Magnetic moments of GdMn6Sn6 (P6/mmm)

The starting structure is that of TmMn6Sn6 (P6/mmm), with Tm replaced by Gd.

VASP relaxed the atoms and the lattice in PBE+U, with PBE PAW potentials (Mn_pv, Sn_d, Gd), a 520 eV cutoff, Gaussian smearing of 0.1 eV, U = 6 eV on Gd f and 6×6×3 k-points along the computed cell's own vectors. The spins are collinear and spin–orbit coupling is left out, so no moment has an orbital part. An atom's moment is the part within a sphere round it, so the atoms' moments needn't add up to the cell's. In a test, such moments on V to Ni lay typically 0.2 to 0.4 μB from measured ordered moments. In a test, a search of spin orders like the one below ended with antiparallel spins for three in four known antiferromagnets, and with parallel ones for seven in eight ferromagnets.

Computing times, on virtual CPUs of a shared Intel Xeon server
Method | k-points | Work | Runs | Total CPU time
PBE+U (VASP) | 6×6×3 | 1 cell of 13 atoms, relaxed | 4 | 5.5 h
A total includes any relaxation, mostly from another method's geometry, and further runs for band edges, spin states, other properties or references, whose cells and meshes can differ.

The PBE+U formation energy is against the pure elements, each relaxed by the same method, and has no fitted corrections. In a test on known compounds, such values lay typically 0.05 eV per atom from measured enthalpies, and over 0.18 in one case of ten. It doesn't show whether the crystal is stable against other compounds.

The crystal is hexagonal, P6/mmm (No. 191), with a = 5.460 Å, c = 9.004 Å. These and the sites are of the conventional cell, and the computed one has 13 atoms.

Element | Site | Position | Spin moment in PBE+U (μB)
Mn | 6i | 0, 1/2, 0.2487 | 2.37
Sn | 2d | 1/3, 2/3, 1/2 | −0.14
Sn | 2e | 0, 0, 0.3348 | −0.12
Sn | 2c | 1/3, 2/3, 0 | −0.14
Gd | 1a | 0, 0, 0 | −7.09

Net spin moment of the 13-atom cell: PBE+U gives 5.80 μB
Formation energy: PBE+U gives −0.121 eV/atom
Volume: PBE+U gives 17.88 Å³ per atom

In PBE+U the state given has antiparallel spins that don't cancel, and no gap or one of under 0.1 eV. Its spins started with sizes of 4 μB on Mn and 7 μB on Gd. The crystal was first relaxed from a start with the spin of Gd opposed to those of the 3d metals, and two other patterns of signs were then tried at that geometry. The first state is the one given. The nearest other had parallel spins, with a net moment of 20.02 μB for this cell, and lay 36 meV per atom of Gd or Mn above it. An order that wasn't tried may lie lower. The relaxation kept the symmetry of the atoms and their starting spins. Any distortions of under 0.02 Å were then averaged out.

The measured lattice constant a is 5.535 Å (quoted by Mazet, 2000; one of 2 reports), while PBE+U gives 5.460 Å. The measured lattice constant c is 9.029 Å (quoted by Mazet, 2000; one of 2 reports), while PBE+U gives 9.004 Å. The measured magnetic order is ferrimagnetic (quoted by Wenzel et al., 2022). The measured saturation moment per atom is 0.4538 μB at 4 K (Brabers et al., 1994; the middle of 3 reports; it includes the orbital moment), while PBE+U gives 0.45 μB. The measured ordered moment of Gd is 6.5 μB (quoted by Lee et al., 2023; it includes the orbital moment). The measured ordered moment of Mn is 2.5 μB (quoted by Lee et al., 2023; it includes the orbital moment).